Relaxed structures: YAlO3

The crystal structure of YAlO3 was changed from I4/mcm to R-3c or P63/mmc. The composition was held, and the atoms and the lattice relaxed within each structure's symmetry.

YAlO3 (I4/mcm), unstable to distortion according to a learned potential, relaxed in TPSS (VASP):
{"group": "I4/mcm", "cell": {"a": 5.211, "c": 7.463}, "sites": [["Al", "4c", 0, 0, 0], ["O", "4a", 0, 0, 0.25], ["O", "8h", 0.1923, 0.3077, 0], ["Y", "4b", 0, 0.5, 0.25]]}

YAlO3 (I4/mcm), unstable to distortion according to a learned potential, relaxed in PBEsol (SIESTA):
{"group": "I4/mcm", "cell": {"a": 5.199, "c": 7.442}, "sites": [["Al", "4c", 0, 0, 0], ["O", "4a", 0, 0, 0.25], ["O", "8h", 0.1898, 0.3102, 0], ["Y", "4b", 0, 0.5, 0.25]]}

YAlO3 (R-3c), relaxed in TPSS (VASP):
{"group": "R-3c", "cell": {"a": 5.279, "c": 12.664}, "sites": [["Al", "6b", 0, 0, 0], ["O", "18e", 0, 0.4273, 0.75], ["Y", "6a", 0, 0, 0.25]]}

YAlO3 (R-3c), relaxed in PBEsol (SIESTA):
{"group": "R-3c", "cell": {"a": 5.268, "c": 12.636}, "sites": [["Al", "6b", 0, 0, 0], ["O", "18e", 0, 0.4243, 0.75], ["Y", "6a", 0, 0, 0.25]]}

YAlO3 (P63/mmc), unstable to distortion according to a learned potential, relaxed in TPSS (VASP):
{"group": "P6_3/mmc", "cell": {"a": 3.469, "c": 11.399}, "sites": [["Al", "2c", "1/3", "2/3", 0.25], ["O", "2b", 0, 0, 0.25], ["O", "4f", "1/3", "2/3", 0.0913], ["Y", "2a", 0, 0, 0]]}

YAlO3 (P63/mmc), unstable to distortion according to a learned potential, relaxed in PBEsol (SIESTA):
{"group": "P6_3/mmc", "cell": {"a": 3.459, "c": 11.348}, "sites": [["Al", "2c", "1/3", "2/3", 0.25], ["O", "2b", 0, 0, 0.25], ["O", "4f", "1/3", "2/3", 0.09], ["Y", "2a", 0, 0, 0]]}
